Relaxed structures: HfZrO4

Biaxial strain was applied to HfZrO4 in the (001) plane. Positive strain is tensile. The atoms and the rest of the lattice relaxed, so that the only stress is the imposed one.

HfZrO4 (P-4m2), -1.6% biaxial strain in the (001) plane, relaxed in PBEsol (VASP):
{"group": "P-4m2", "cell": {"a": 3.512, "c": 5.193}, "sites": [["Hf", "1a", 0, 0, 0], ["O", "2g", 0, 0.5, 0.202], ["O", "2g", 0, 0.5, 0.7064], ["Zr", "1c", 0.5, 0.5, 0.5]]}

HfZrO4 (P-4m2), -0.8% biaxial strain in the (001) plane, relaxed in PBEsol (VASP):
{"group": "P-4m2", "cell": {"a": 3.541, "c": 5.172}, "sites": [["Hf", "1a", 0, 0, 0], ["O", "2g", 0, 0.5, 0.2012], ["O", "2g", 0, 0.5, 0.7055], ["Zr", "1c", 0.5, 0.5, 0.5]]}

HfZrO4 (P-4m2), +0.8% biaxial strain in the (001) plane, relaxed in PBEsol (VASP):
{"group": "P-4m2", "cell": {"a": 3.598, "c": 5.138}, "sites": [["Hf", "1a", 0, 0, 0], ["O", "2g", 0, 0.5, 0.199], ["O", "2g", 0, 0.5, 0.7033], ["Zr", "1c", 0.5, 0.5, 0.5]]}

HfZrO4 (P-4m2), +1.6% biaxial strain in the (001) plane, relaxed in PBEsol (VASP):
{"group": "P-4m2", "cell": {"a": 3.626, "c": 5.122}, "sites": [["Hf", "1a", 0, 0, 0], ["O", "2g", 0, 0.5, 0.1977], ["O", "2g", 0, 0.5, 0.7019], ["Zr", "1c", 0.5, 0.5, 0.5]]}

HfZrO4 (P-4m2), +1.6% biaxial strain in the (001) plane, other dimensions held, relaxed in PBEsol (VASP):
{"group": "P-4m2", "cell": {"a": 3.626, "c": 5.154}, "sites": [["Hf", "1a", 0, 0, 0], ["O", "2g", 0, 0.5, 0.1958], ["O", "2g", 0, 0.5, 0.7], ["Zr", "1c", 0.5, 0.5, 0.5]]}
